Tetragonal Na2Mn2AsBi from first principles

This crystal was derived from Na2Mn2AsSb (P4mm; itself made from NaMnAs by substitution) by replacing Sb by Bi.

Method
Quantum ESPRESSO relaxed the cell in PBEsol, with PseudoDojo 0.4.1 norm-conserving PBEsol pseudopotentials, cutoffs of 100 Ry for the orbitals and 400 Ry for the density, and Gaussian smearing of 0.1 eV. That geometry also served for r2SCAN (VASP). A copy was also relaxed with the machine-learned potential MACE-MPA-0 and PBE (VASP).

Computing times, on virtual CPUs of a shared server
Method | k-points | One run
PBEsol (Quantum ESPRESSO) | 9×9×5 | 2.4 min on 16 CPUs
PBE (VASP) | 9×9×5 | not given
r2SCAN (VASP) | 9×9×5 | not given
MACE-MPA-0 | n/a | under 1 s on 1 CPU
One run is the wall time to compute the 6-atom cell from scratch, at fixed geometry with those k-points, plus any analysis of its bands, orbitals and charges, which differs between methods.

The density of states is a broadened average over interpolated bands, and can be 20% or more from the value at the Fermi level itself. The formation energy's elemental references include antiferromagnetic fcc Mn. The spins were started parallel, and another order may lie lower.

Properties
Property | PBEsol | MACE-MPA-0 | r2SCAN | PBE
Formation energy (eV/atom) | −0.067 | −0.152 | n/a | −0.124
Spin moment per atom (μB) | 1.26 | n/a | 1.42 | 1.32
Volume per atom (Å³) | 22.14 | 23.31 | n/a | 23.37
Bulk modulus (GPa) | n/a | 25 | n/a | n/a
Density of states at E_F (states/eV per atom) | 0.65 | n/a | 0.44 | 0.62

It has no band gap in PBEsol, and the states at the Fermi level are mainly Mn d.

Stability
At 0 K, MACE-MPA-0 finds no imaginary vibration in a supercell of 24 atoms.

Structure
The crystal is tetragonal (P4mm). Its primitive cell in fractional coordinates:
a, b, c = 4.246, 4.246, 7.368 Å; α, β, γ = 90°, 90°, 90°
Na 0.5 0.5 0.3676
Na 0 0 0.6589
Mn 0.5 0 0.9781
Mn 0 0.5 0.9781
As 0.5 0.5 0.7975
Bi 0 0 0.2199